Relaxed structures: C8H14O4

Hydrostatic pressure was applied to C8H14O4. The atoms and the lattice relaxed at each pressure.

C8H14O4 (P1), relaxed in rVV10:
26
Lattice="0.5572 -5.5602 -0.0015 0.1584 1.9942 5.821 -6.5002 -0.0045 -0.0055" pbc="T T T"
O -5.305 -1.001 0.286
O -4.888 -4.314 0.53
H -1.316 -1.662 0.779
C -5.609 -0.01 0.96
H -3.19 -3.123 1.604
H -5.622 -2.454 1.59
C -1.603 -1.655 1.84
H -1.613 -3.82 1.966
H -2.312 -0.822 1.976
C -2.285 -2.981 2.209
C -6.17 -0.071 2.369
O -5.909 -2.489 2.535
H -0.333 0.793 2.531
C -0.366 -1.388 2.721
H -5.324 0.083 3.063
H -4.475 -2.276 3.417
C -2.637 -3.071 3.698
H -3.013 -4.079 3.944
O -3.687 -2.103 4.014
C -0.777 -1.407 4.201
H -1.487 -0.581 4.364
H -0.704 -3.557 4.507
C -1.437 -2.739 4.591
H 0.097 -1.206 4.837
H -4.285 -2.295 5.412
H -1.761 -2.712 5.642

C8H14O4 (P1), at 0.5 GPa, relaxed in rVV10:
26
Lattice="0.4822 -5.5149 -0.0052 0.1524 1.9841 5.6862 -6.484 -0.0903 0.0306" pbc="T T T"
O -5.298 -1.087 0.303
O -4.896 -4.359 0.575
H -1.355 -1.584 0.725
C -5.584 -0.098 0.988
H -3.227 -3.071 1.5
H -5.663 -2.537 1.573
H -1.65 -3.778 1.839
C -1.644 -1.612 1.785
H -2.353 -0.784 1.948
C -2.323 -2.949 2.109
C -6.172 -0.159 2.386
O -5.956 -2.578 2.516
H -0.339 0.801 2.504
C -0.41 -1.379 2.677
H -5.337 -0.02 3.097
H -4.533 -2.33 3.353
C -2.676 -3.087 3.593
H -3.045 -4.105 3.808
O -3.734 -2.136 3.931
C -0.837 -1.424 4.151
H -1.557 -0.608 4.32
H -0.744 -3.577 4.406
C -1.487 -2.771 4.503
H 0.028 -1.228 4.8
H -4.299 -2.346 5.319
H -1.822 -2.774 5.55

C8H14O4 (P1), at 1 GPa, relaxed in rVV10:
26
Lattice="0.4141 -5.4877 -0.0059 0.125 1.9749 5.6135 -6.4295 -0.1644 0.0853" pbc="T T T"
O -5.304 -1.17 0.317
O -4.871 -4.42 0.633
H -1.426 -1.576 0.703
C -5.554 -0.18 1.018
H -3.271 -3.086 1.497
H -5.667 -2.598 1.585
H -1.682 -3.774 1.804
C -1.701 -1.613 1.765
H -2.417 -0.794 1.941
C -2.36 -2.957 2.092
C -6.167 -0.233 2.405
H -0.396 0.799 2.442
O -5.955 -2.647 2.53
C -0.462 -1.376 2.646
H -5.349 -0.069 3.129
H -4.555 -2.377 3.357
C -2.689 -3.11 3.579
H -3.046 -4.133 3.791
O -3.754 -2.177 3.934
C -0.878 -1.423 4.123
H -1.614 -0.623 4.297
H -0.743 -3.572 4.368
C -1.498 -2.78 4.478
H -0.013 -1.207 4.764
H -4.297 -2.411 5.302
H -1.821 -2.792 5.528

C8H14O4 (P1), at 1.5 GPa, relaxed in rVV10:
26
Lattice="0.3467 -5.4782 0.0082 0.1207 1.9587 5.5011 -6.4083 -0.2407 0.1156" pbc="T T T"
O -5.295 -1.261 0.342
O -4.867 -4.51 0.702
H -1.472 -1.504 0.674
C -5.526 -0.274 1.054
H -3.309 -3.046 1.416
H -5.699 -2.681 1.573
H -1.717 -3.74 1.69
C -1.743 -1.579 1.734
H -2.459 -0.768 1.946
C -2.396 -2.937 2.01
C -6.162 -0.324 2.432
H -0.401 0.793 2.43
O -5.993 -2.741 2.515
C -0.501 -1.378 2.618
H -5.353 -0.178 3.17
H -4.601 -2.458 3.319
C -2.718 -3.15 3.492
H -3.06 -4.186 3.668
O -3.793 -2.245 3.882
C -0.923 -1.458 4.09
H -0.767 -3.614 4.28
H -1.667 -0.669 4.277
C -1.532 -2.834 4.403
H -0.064 -1.254 4.741
H -4.308 -2.512 5.254
H -1.866 -2.878 5.448

C8H14O4 (P1), at 2 GPa, relaxed in rVV10:
26
Lattice="0.2816 -5.4755 0.0184 0.1045 1.9476 5.3972 -6.3786 -0.3138 0.1569" pbc="T T T"
O -5.293 -1.352 0.368
H -1.525 -1.444 0.652
O -4.829 -4.615 0.79
C -5.489 -0.37 1.098
H -3.366 -2.99 1.353
H -1.775 -3.703 1.581
H -5.727 -2.756 1.568
C -1.791 -1.55 1.71
C -2.446 -2.912 1.942
H -2.499 -0.74 1.951
H -0.405 0.787 2.407
O -6.03 -2.834 2.506
C -6.149 -0.415 2.463
C -0.544 -1.387 2.59
H -5.353 -0.282 3.217
H -4.655 -2.551 3.305
C -2.751 -3.186 3.416
H -3.071 -4.235 3.551
O -3.839 -2.319 3.852
C -0.969 -1.494 4.058
H -0.796 -3.649 4.2
C -1.569 -2.88 4.335
H -1.719 -0.713 4.259
H -0.114 -1.301 4.718
H -4.301 -2.618 5.23
H -1.909 -2.951 5.374
